Computed properties of LaFe2Sn (P63/mmc)

This crystal was built from LaFe2Si (P63/mmc) by replacing Si by Ge, then replacing Ge by Sn.

VASP relaxed the cell in PBEsol, with PBE PAW potentials (Fe, Sn_d, La), a 500 eV cutoff, Gaussian smearing of 0.1 eV. That geometry also served for the hybrid HSE06 (our DFT code).

Computing times, on virtual CPUs of a shared AMD EPYC server
Method | k-points | One run
PBEsol (VASP) | 10×10×4 | not given
MGGAC (VASP) | 10×10×4 | not given
r2SCAN (our DFT code) | 10×10×4 | 59 s on 1 CPU
HSE06 (our DFT code) | 8×8×3 | 2 min on 8 CPUs
PBEsol+DMFT (w2dynamics) | 10×10×4 | not given
One run is the wall time to compute the 8-atom cell from scratch, at fixed geometry with those k-points, plus any analysis of its bands, orbitals and charges, which differs between methods. DMFT's k-points and times are for primitive cells, which can have fewer atoms, and one run covers its bands and all the iterations of its loop.

The anisotropy is the energy with the spins across an axis, as a mean over such directions, less that with them along it. Here that axis is the crystal's main axis of symmetry. It is the spin-orbit part alone, with no dipolar or shape energy, for a perfectly ordered crystal at 0 K, from the magnetic force theorem on a finer k-mesh than the one listed (in the first method, 17×17×7). In tests on 17 metals, PBEsol gave the measured sign for 16, but came within a factor of two for only 10. HSE06 tends to make a metal's bands too wide and its moments too large, so a GGA is often nearer to measurement. Bulk LaFe2Sn was computed with parallel spins. At its relaxed geometry under PBEsol, the lower of two antiparallel starts ends about 15 meV per magnetic atom higher, and no other order was tried.

The crystal is hexagonal (P63/mmc). Its primitive cell in POSCAR format:
LaFe2Sn
1.0
4.4242 0 0
-2.2121 3.8315 0
0 0 9.7523
Sn Fe La
2 4 2
Direct
0 0 0
0 0 0.5
0.3333 0.6667 0.5194
0.6667 0.3333 0.4806
0.6667 0.3333 0.0194
0.3333 0.6667 0.9806
0.3333 0.6667 0.25
0.6667 0.3333 0.75

Formation energy (eV/atom): PBEsol gives −0.108
Spin moment per atom (μB): PBEsol gives 0.82, HSE06 gives 1.18
Volume per atom (Å³): PBEsol gives 20.66
Magnetocrystalline anisotropy (positive for an easy axis), in meV/atom: PBEsol gives 0.256

It has no band gap in PBEsol, and the states at the Fermi level are mainly Fe d. It has none in HSE06 either. LDA in our DFT code disagrees on the magnetocrystalline anisotropy (positive for an easy axis), giving 0.108 meV/atom. Dynamical mean-field theory (PBEsol+DMFT in w2dynamics; U = 6.6 eV and J = 0.82 eV on Fe d; no 4f states) describes the paramagnet at 600 K. Such results depend on U and J. The paramagnet is a metal whose quasiparticles are damped, so its mass enhancement is rough. It has a mass enhancement of 3.1 and unscreened d moments of up to 1.4 μB.

At 0 K, PBEsol in our DFT code finds it unstable, with imaginary vibration at the zone centre (down to 63i cm⁻¹).